SrPt4Ga2 (P42/mnm)

The starting structure is a calculated one from the Alexandria database (agm006026785).

Method
We optimised the atoms and lattice with plane-wave r2SCAN in our DFT code, keeping the symmetry. For comparison we relaxed it with PBEsol (our DFT code) and the machine-learned potential MACE-MPA-0.

Computing times, on virtual CPUs of a shared AMD EPYC server
Method | k-points | One run
r2SCAN (our DFT code) | 4×4×8 | 1.9 min on 1 CPU
r2SCAN (VASP) | 4×4×8 | not given
PBEsol (our DFT code) | 4×4×8 | 69 s on 1 CPU
OFR2 (VASP) | 4×4×8 | not given
r2SCAN-L (VASP) | 4×4×8 | not given
r2SCAN+SOC (our DFT code) | 4×4×8 | 64 s on 4 CPUs
HSE06 (our DFT code) | 4×4×8 | 59 s on 8 CPUs
MACE-MPA-0 | n/a | under 1 s on 1 CPU
One run is the wall time to compute the 14-atom cell from scratch, at fixed geometry with those k-points, plus any analysis of its bands, orbitals and charges, which differs between methods.

The density of states is a broadened average over interpolated bands, and can be 20% or more from the value at the Fermi level itself.

Structure
data_SrPt4Ga2
_symmetry_space_group_name_H-M 'P42/mnm'
_symmetry_Int_Tables_number 136
_cell_length_a 7.87
_cell_length_b 7.87
_cell_length_c 4.002
_cell_angle_alpha 90
_cell_angle_beta 90
_cell_angle_gamma 90
loop_
_atom_site_label
_atom_site_fract_x
_atom_site_fract_y
_atom_site_fract_z
Ga1 0.2742 0.2742 0
Sr1 0 0 0
Pt1 0.163 0.5825 0

Properties
Property | r2SCAN | PBEsol | MACE-MPA-0
Formation energy (eV/atom) | −0.808 | −0.740 | −0.736
Volume per atom (Å³) | 17.70 | 17.40 | 18.13
Bulk modulus (GPa) | n/a | 160 | 130
Density of states within 0.4 eV of E_F (states/eV per atom) | 0.36 | 0.38 | n/a
Shear modulus (GPa) | n/a | 61 | 44
Debye temperature from elasticity (K) | n/a | 271 | 233
Highest phonon at Γ (cm⁻¹) | n/a | 230 | 192

It has no band gap in r2SCAN. It has none in HSE06 either.

Stability
At 0 K, PBEsol finds no imaginary vibration at the zone centre.